Crystal record: Zn2SbBr (P-4m2)

This crystal was derived from Zn2PBr (P-4m2) by replacing P by Sb.

How was it computed?
We optimised the atoms and lattice with plane-wave PBEsol in VASP, keeping the symmetry. We then ran the hybrid HSE06 (VASP) on the result. For comparison we relaxed it with the machine-learned potential PET-OMAD-S.

Computing times, on virtual CPUs of a shared AMD EPYC server
Method | k-points | One run
PBEsol (VASP) | 8×8×6 | not given
r2SCAN (VASP) | 8×8×6 | not given
TASK (GPAW) | 8×8×6 | 4.7 min on 2 CPUs
DD-RSH-CAM (VASP) | 4×4×3 | not given
HSE06 (VASP) | 4×4×3 | not given
PET-OMAD-S | n/a | under 1 s on 1 CPU
One run is the wall time to compute the 4-atom cell from scratch, at fixed geometry with those k-points, plus any analysis of its bands, orbitals and charges, which differs between methods. One run of DD-RSH-CAM (VASP) leaves out the run for its permittivity.

Spin-orbit coupling is left out of the properties listed below, though the crystal holds Sb. The formation energy's elemental references include the Br2 molecule.

Where are the atoms?
The crystal is tetragonal (P-4m2). Its primitive cell in JSON:
{"lattice_angstrom": [[4.4788, 0.0, 0.0], [0.0, 4.4788, 0.0], [0.0, 0.0, 5.5006]], "species": ["Sb", "Zn", "Zn", "Br"], "fractional": [[0.0, 0.0, 0.0], [0.0, 0.5, 0.2192], [0.5, 0.0, 0.7808], [0.5, 0.5, 0.5]]}

Zn has 2 Br at 2.72 and 2 Sb at 2.54 Å.

What does the calculation predict?
Property | PBEsol | HSE06 | PET-OMAD-S
Band gap (eV) | 0.80 | 1.74 | n/a
Formation energy (eV/atom) | −0.274 | n/a | −0.297
Volume per atom (Å³) | 27.59 | n/a | 27.35
Bulk modulus (GPa) | 35 | n/a | 33
Harmonic-mean electron mass (m_e) | 0.116 | n/a | n/a

In PBEsol the gap is nearly direct; the valence edge is mainly Sb p and Zn p. TASK in the program GPAW disagrees on the harmonic-mean electron mass, giving 0.252 m_e.

What is known of its stability?
At 0 K, PBEsol finds no imaginary vibration at the zone centre.